Crystal record: Sc4CoGa3 (Pmm2)

Sc4CoGa3 was derived from Zr4CoGa3 (Pmm2) by replacing Zr by Sc.

Method
Structure relaxed by r2SCAN in the program VASP. Also run on that structure: BEEF-vdW (VASP). Relaxed separately: PBEsol (VASP) and the machine-learned potential PET-OMat-S.

Computing times, on virtual CPUs of a shared Intel Xeon server
Method | k-points | One run
r2SCAN (VASP) | 10×10×4 | not given
r2SCAN (GPAW) | 10×10×4 | 19 min on 8 CPUs
PBEsol (VASP) | 10×10×4 | not given
BEEF-vdW (VASP) | 10×10×4 | not given
PET-OMat-S | n/a | under 1 s on 1 CPU
PBEsol+DMFT (w2dynamics) | 10×8×4 | not given
One run is the wall time to compute the 8-atom cell from scratch, at fixed geometry with those k-points, plus any analysis of its bands, orbitals and charges, which differs between methods. DMFT's k-points and times are for primitive cells, which can have fewer atoms, and one run covers its bands and all the iterations of its loop.

The properties listed below are for a state with no moment on Co. BEEF-vdW is a GGA with nonlocal correlation for dispersion forces, fitted with surface chemistry in mind. The density of states is a broadened average over interpolated bands, and can be 20% or more from the value at the Fermi level itself.

Structure
data_Sc4CoGa3
_symmetry_space_group_name_H-M 'Pmm2'
_symmetry_Int_Tables_number 25
_cell_length_a 3.475
_cell_length_b 4.154
_cell_length_c 10.307
_cell_angle_alpha 90
_cell_angle_beta 90
_cell_angle_gamma 90
loop_
_atom_site_label
_atom_site_fract_x
_atom_site_fract_y
_atom_site_fract_z
Co1 0 0 0.7299
Ga1 0 0.5 0.5869
Ga2 0.5 0 0.2338
Ga3 0.5 0.5 0.0819
Sc1 0 0 0.9891
Sc2 0 0.5 0.3137
Sc3 0.5 0 0.5305
Sc4 0.5 0.5 0.7998

Properties
Method | Formation energy (eV/atom) | Volume per atom (Å³) | Bulk modulus (GPa) | Density of states at E_F (states/eV per atom)
r2SCAN | −0.546 | 18.60 | n/a | 0.70
PBEsol | −0.553 | 18.05 | n/a | 0.78
PET-OMat-S | −0.522 | 18.83 | 78 | n/a
BEEF-vdW | n/a | n/a | n/a | 0.80

It has no band gap in r2SCAN, and the states at the Fermi level are mainly Sc d and Co d. Dynamical mean-field theory (PBEsol+DMFT in w2dynamics; U = 7.3 eV and J = 0.88 eV on Co d) describes the paramagnet at 600 K. Such results depend on U and J. The paramagnet is a Fermi liquid. It has a mass enhancement of 1.1 and no large unscreened d moment.

Stability
At 0 K, PET-OMat-S finds it unstable, with imaginary vibration in a supercell of 64 atoms (down to 36i cm⁻¹).